Relaxed structures: TaNO

Biaxial strain was applied to TaNO in the (010) plane. Positive strain is tensile. The atoms and the rest of the lattice relaxed, so that the only stress is the imposed one.

TaNO (P21/c), relaxed in r2SCAN+D3(BJ)-ATM+SOC:
{"group": "P2_1/c", "cell": {"a": 4.96, "b": 5.027, "c": 5.176, "beta": 99.61}, "sites": [["N", "4e", 0.0562, 0.744, 0.5208], ["O", "4e", 0.4377, 0.1737, 0.6536], ["Ta", "4e", 0.2069, 0.0451, 0.284]]}

TaNO (P21/c), -0.8% biaxial strain in the (010) plane, relaxed in r2SCAN:
{"group": "P2_1/c", "cell": {"a": 4.933, "b": 5.062, "c": 5.145, "beta": 99.65}, "sites": [["N", "4e", 0.057, 0.7434, 0.5195], ["O", "4e", 0.4364, 0.1698, 0.6572], ["Ta", "4e", 0.2066, 0.0448, 0.2841]]}

TaNO (P21/c), -0.8% biaxial strain in the (010) plane, relaxed in PBEsol:
{"group": "P2_1/c", "cell": {"a": 4.913, "b": 5.052, "c": 5.131, "beta": 99.83}, "sites": [["N", "4e", 0.0601, 0.7434, 0.5182], ["O", "4e", 0.4361, 0.1692, 0.6575], ["Ta", "4e", 0.2054, 0.0459, 0.2846]]}

TaNO (P21/c), -0.8% biaxial strain in the (010) plane, relaxed in r2SCAN+D3(BJ)-ATM+SOC:
{"group": "P2_1/c", "cell": {"a": 4.921, "b": 5.055, "c": 5.135, "beta": 99.61}, "sites": [["N", "4e", 0.0576, 0.7433, 0.5192], ["O", "4e", 0.4361, 0.1691, 0.6579], ["Ta", "4e", 0.2065, 0.0447, 0.2842]]}

TaNO (P21/c), +0.8% biaxial strain in the (010) plane, relaxed in r2SCAN:
{"group": "P2_1/c", "cell": {"a": 5.012, "b": 5.007, "c": 5.228, "beta": 99.65}, "sites": [["N", "4e", 0.0543, 0.7446, 0.5228], ["O", "4e", 0.4389, 0.178, 0.6496], ["Ta", "4e", 0.2074, 0.0456, 0.2837]]}

TaNO (P21/c), +0.8% biaxial strain in the (010) plane, relaxed in PBEsol:
{"group": "P2_1/c", "cell": {"a": 4.992, "b": 4.995, "c": 5.214, "beta": 99.83}, "sites": [["N", "4e", 0.0574, 0.7445, 0.5208], ["O", "4e", 0.4383, 0.1766, 0.6505], ["Ta", "4e", 0.2063, 0.0465, 0.2843]]}

TaNO (P21/c), +0.8% biaxial strain in the (010) plane, relaxed in r2SCAN+D3(BJ)-ATM+SOC:
{"group": "P2_1/c", "cell": {"a": 5.0, "b": 5.0, "c": 5.218, "beta": 99.61}, "sites": [["N", "4e", 0.0549, 0.7446, 0.5225], ["O", "4e", 0.4388, 0.1776, 0.65], ["Ta", "4e", 0.2073, 0.0455, 0.2838]]}

TaNO (P21/c), +1.6% biaxial strain in the (010) plane, relaxed in r2SCAN:
{"group": "P2_1/c", "cell": {"a": 5.052, "b": 4.982, "c": 5.27, "beta": 99.65}, "sites": [["N", "4e", 0.0529, 0.7451, 0.5249], ["O", "4e", 0.4396, 0.1812, 0.6467], ["Ta", "4e", 0.2079, 0.046, 0.2834]]}

TaNO (P21/c), +1.6% biaxial strain in the (010) plane, relaxed in PBEsol:
{"group": "P2_1/c", "cell": {"a": 5.032, "b": 4.969, "c": 5.255, "beta": 99.83}, "sites": [["N", "4e", 0.0561, 0.745, 0.5224], ["O", "4e", 0.4389, 0.1795, 0.6478], ["Ta", "4e", 0.2067, 0.0467, 0.2842]]}

TaNO (P21/c), +1.6% biaxial strain in the (010) plane, relaxed in r2SCAN+D3(BJ)-ATM+SOC:
{"group": "P2_1/c", "cell": {"a": 5.04, "b": 4.973, "c": 5.259, "beta": 99.61}, "sites": [["N", "4e", 0.0536, 0.7451, 0.5244], ["O", "4e", 0.4396, 0.1809, 0.647], ["Ta", "4e", 0.2078, 0.0458, 0.2835]]}

TaNO (P21/c), +1.6% biaxial strain in the (010) plane, other dimensions held, relaxed in r2SCAN:
{"group": "P2_1/c", "cell": {"a": 5.052, "b": 5.034, "c": 5.27, "beta": 99.65}, "sites": [["N", "4e", 0.0516, 0.7446, 0.5253], ["O", "4e", 0.4393, 0.1794, 0.6477], ["Ta", "4e", 0.208, 0.0465, 0.2829]]}

TaNO (P21/c), +1.6% biaxial strain in the (010) plane, other dimensions held, relaxed in PBEsol:
{"group": "P2_1/c", "cell": {"a": 5.032, "b": 5.023, "c": 5.255, "beta": 99.83}, "sites": [["N", "4e", 0.0547, 0.7446, 0.5228], ["O", "4e", 0.4386, 0.1779, 0.6487], ["Ta", "4e", 0.2068, 0.047, 0.2837]]}

TaNO (P21/c), +1.6% biaxial strain in the (010) plane, other dimensions held, relaxed in r2SCAN+D3(BJ)-ATM+SOC:
{"group": "P2_1/c", "cell": {"a": 5.04, "b": 5.026, "c": 5.259, "beta": 99.61}, "sites": [["N", "4e", 0.0522, 0.7446, 0.5248], ["O", "4e", 0.4392, 0.1791, 0.6481], ["Ta", "4e", 0.2079, 0.0462, 0.2831]]}
